Relaxed structures: Si2GeSn

The amount of Mg in Si2GeSn was varied, by putting it in place of one Sn atom in cells of 36 and 16 atoms. In each cell the atoms and the lattice relaxed.

Mg substituting for Sn in Si2GeSn (P3m1), 11.1% Mg, relaxed in r2SCAN (VASP):
{"group": "R3m", "cell": {"a": 12.117, "c": 20.426}, "sites": [["Ge", "3a", 0, 0, 0.1518], ["Ge", "3a", 0, 0, 0.483], ["Ge", "3a", 0, 0, 0.8191], ["Ge", "18c", 0.0031, 0.3352, 0.4845], ["Mg", "3a", 0, 0, 0.6947], ["Si", "9b", 0.2156, 0.1078, 0.6346], ["Si", "9b", 0.2191, 0.1095, 0.8587], ["Si", "9b", 0.2213, 0.4425, 0.1873], ["Si", "9b", 0.2215, 0.443, 0.9714], ["Si", "9b", 0.2216, 0.4433, 0.6405], ["Si", "9b", 0.2219, 0.4437, 0.8556], ["Sn", "3a", 0, 0, 0.0219], ["Sn", "3a", 0, 0, 0.3529], ["Sn", "18c", 0.0057, 0.337, 0.3542]]}

Mg substituting for Sn in Si2GeSn (P3m1), 11.1% Mg, relaxed in PBEsol (VASP):
{"group": "R3m", "cell": {"a": 12.077, "c": 20.399}, "sites": [["Ge", "3a", 0, 0, 0.152], ["Ge", "3a", 0, 0, 0.4823], ["Ge", "3a", 0, 0, 0.821], ["Ge", "18c", 0.0035, 0.3355, 0.4844], ["Mg", "3a", 0, 0, 0.697], ["Si", "9b", 0.2123, 0.1062, 0.6338], ["Si", "9b", 0.2196, 0.1098, 0.8593], ["Si", "9b", 0.2212, 0.4424, 0.9713], ["Si", "9b", 0.2213, 0.4427, 0.1864], ["Si", "9b", 0.2213, 0.4427, 0.6411], ["Si", "9b", 0.2218, 0.4435, 0.8553], ["Sn", "3a", 0, 0, 0.0223], ["Sn", "3a", 0, 0, 0.3524], ["Sn", "18c", 0.0073, 0.3375, 0.3542]]}

Mg substituting for Sn in Si2GeSn (P3m1), 25% Mg, relaxed in r2SCAN (VASP):
16
Lattice="-3.9952 0.0035 -6.9 3.9952 0.0035 -6.9 3.9952 -6.9434 0.0035" pbc="T T T"
Si 0 -2.286 -10.881
Si 2.034 -5.783 -10.829
Ge 1.964 -3.472 -10.024
Ge 0 -0.019 -10.032
Mg 0 -0.049 -7.497
Sn 1.968 -3.463 -7.35
Si 2.052 -5.776 -6.255
Si 5.938 -5.776 -6.255
Si 3.995 -2.311 -6.343
Si 0 -2.293 -6.19
Si 1.961 -5.787 -3.929
Si 0 -2.337 -3.856
Ge 3.995 -6.925 -3.12
Ge 2.031 -3.475 -3.124
Sn 2.027 -3.467 -0.451
Sn 3.995 -6.909 -0.432

Mg substituting for Sn in Si2GeSn (P3m1), 25% Mg, relaxed in PBEsol (VASP):
16
Lattice="-3.972 0.007 -6.8996 3.972 0.007 -6.8996 3.972 -6.9174 0.007" pbc="T T T"
Si 0 -2.274 -10.901
Si 2.01 -5.751 -10.825
Ge 0 -0.012 -10.07
Ge 1.942 -3.453 -10.015
Mg 0 -0.097 -7.547
Sn 1.943 -3.448 -7.348
Si 3.972 -2.289 -6.36
Si 2.095 -5.758 -6.252
Si 5.849 -5.758 -6.252
Si 0 -2.275 -6.154
Si 1.962 -5.758 -3.926
Si 0 -2.324 -3.82
Ge 3.972 -6.893 -3.091
Ge 2.03 -3.46 -3.116
Sn 3.972 -6.849 -0.408
Sn 2.029 -3.455 -0.449
